Relaxed structures: MgHN

In MgHN, every H atom was replaced by Li or Na. Each began in the structure of MgHN, and the atoms and the lattice relaxed within its symmetry.

MgHN (Ama2), relaxed in r2SCAN (VASP):
{"group": "Ama2", "cell": {"a": 5.521, "b": 4.562, "c": 4.524}, "sites": [["H", "4b", 0.25, 0.0666, 0.4369], ["Mg", "4a", 0, 0, 0.0007], ["N", "4b", 0.25, 0.2278, 0.2759]]}

MgHN (Ama2), relaxed in AM05 (VASP):
{"group": "Ama2", "cell": {"a": 5.557, "b": 4.561, "c": 4.523}, "sites": [["H", "4b", 0.25, 0.0629, 0.4386], ["Mg", "4a", 0, 0, 0.9988], ["N", "4b", 0.25, 0.2263, 0.2759]]}

MgHN (Ama2), relaxed in vdW-DF3-opt1 (Quantum ESPRESSO):
{"group": "Ama2", "cell": {"a": 5.546, "b": 4.561, "c": 4.518}, "sites": [["H", "4b", 0.25, 0.0623, 0.4394], ["Mg", "4a", 0, 0, 0.9985], ["N", "4b", 0.25, 0.2264, 0.2754]]}

MgHN (Ama2), relaxed in revTPSS (VASP):
{"group": "Ama2", "cell": {"a": 5.569, "b": 4.588, "c": 4.532}, "sites": [["H", "4b", 0.25, 0.064, 0.4382], ["Mg", "4a", 0, 0, 0.9985], ["N", "4b", 0.25, 0.2254, 0.2767]]}

MgLiN (P42/mmc), unstable to distortion according to a learned potential, relaxed in r2SCAN (VASP):
{"group": "P4_2/mmc", "cell": {"a": 3.565, "c": 5.402}, "sites": [["Li", "2a", 0, 0, 0], ["Mg", "2f", 0.5, 0.5, 0.25], ["N", "2c", 0, 0.5, 0]]}

MgLiN (P42/mmc), unstable to distortion according to a learned potential, relaxed in PBEsol (Quantum ESPRESSO):
{"group": "P4_2/mmc", "cell": {"a": 3.559, "c": 5.434}, "sites": [["Li", "2a", 0, 0, 0], ["Mg", "2f", 0.5, 0.5, 0.25], ["N", "2c", 0, 0.5, 0]]}

MgLiN (P42/mmc), unstable to distortion according to a learned potential, relaxed in AM05 (VASP):
{"group": "P4_2/mmc", "cell": {"a": 3.572, "c": 5.44}, "sites": [["Li", "2a", 0, 0, 0], ["Mg", "2f", 0.5, 0.5, 0.25], ["N", "2c", 0, 0.5, 0]]}

MgLiN (P42/mmc), unstable to distortion according to a learned potential, relaxed in vdW-DF3-opt1 (Quantum ESPRESSO):
{"group": "P4_2/mmc", "cell": {"a": 3.559, "c": 5.426}, "sites": [["Li", "2a", 0, 0, 0], ["Mg", "2f", 0.5, 0.5, 0.25], ["N", "2c", 0, 0.5, 0]]}

MgLiN (P42/mmc), unstable to distortion according to a learned potential, relaxed in revTPSS (VASP):
{"group": "P4_2/mmc", "cell": {"a": 3.575, "c": 5.437}, "sites": [["Li", "2a", 0, 0, 0], ["Mg", "2f", 0.5, 0.5, 0.25], ["N", "2c", 0, 0.5, 0]]}

MgNaN (Ama2), unstable to distortion according to a learned potential, relaxed in PBEsol (Quantum ESPRESSO):
{"group": "Ama2", "cell": {"a": 6.171, "b": 5.888, "c": 5.609}, "sites": [["Mg", "4a", 0, 0, 0.0347], ["N", "4b", 0.25, 0.1811, 0.1504], ["Na", "4b", 0.25, 0.0411, 0.5283]]}

MgNaN (Ama2), unstable to distortion according to a learned potential, relaxed in AM05 (VASP):
{"group": "Ama2", "cell": {"a": 6.231, "b": 5.912, "c": 5.634}, "sites": [["Mg", "4a", 0, 0, 0.037], ["N", "4b", 0.25, 0.178, 0.1488], ["Na", "4b", 0.25, 0.0383, 0.5276]]}

MgNaN (Ama2), unstable to distortion according to a learned potential, relaxed in vdW-DF3-opt1 (Quantum ESPRESSO):
{"group": "Ama2", "cell": {"a": 6.125, "b": 5.875, "c": 5.587}, "sites": [["Mg", "4a", 0, 0, 0.0331], ["N", "4b", 0.25, 0.1842, 0.1506], ["Na", "4b", 0.25, 0.0451, 0.5297]]}

MgNaN (Ama2), unstable to distortion according to a learned potential, relaxed in revTPSS (VASP):
{"group": "Ama2", "cell": {"a": 6.171, "b": 5.9, "c": 5.569}, "sites": [["Mg", "4a", 0, 0, 0.0336], ["N", "4b", 0.25, 0.1838, 0.1485], ["Na", "4b", 0.25, 0.0453, 0.5312]]}
